Relaxed structures: CuInO2

Biaxial strain was applied to CuInO2 in the (0001) plane. Positive strain is tensile. The atoms and the rest of the lattice relaxed, so that the only stress is the imposed one.

CuInO2 (R-3m), -1% biaxial strain in the (0001) plane, relaxed in PBEsol (VASP):
{"group": "R-3m", "cell": {"a": 3.277, "c": 17.42}, "sites": [["Cu", "3a", 0, 0, 0], ["In", "3b", 0, 0, 0.5], ["O", "6c", 0, 0, 0.1048]]}

CuInO2 (R-3m), -2% biaxial strain in the (0001) plane, relaxed in PBEsol (VASP):
{"group": "R-3m", "cell": {"a": 3.244, "c": 17.532}, "sites": [["Cu", "3a", 0, 0, 0], ["In", "3b", 0, 0, 0.5], ["O", "6c", 0, 0, 0.1043]]}

CuInO2 (R-3m), -3% biaxial strain in the (0001) plane, relaxed in PBEsol (VASP):
{"group": "R-3m", "cell": {"a": 3.211, "c": 17.644}, "sites": [["Cu", "3a", 0, 0, 0], ["In", "3b", 0, 0, 0.5], ["O", "6c", 0, 0, 0.1037]]}

CuInO2 (R-3m), -3% biaxial strain in the (0001) plane, other dimensions held, relaxed in PBEsol (VASP):
{"group": "R-3m", "cell": {"a": 3.211, "c": 17.306}, "sites": [["Cu", "3a", 0, 0, 0], ["In", "3b", 0, 0, 0.5], ["O", "6c", 0, 0, 0.1043]]}
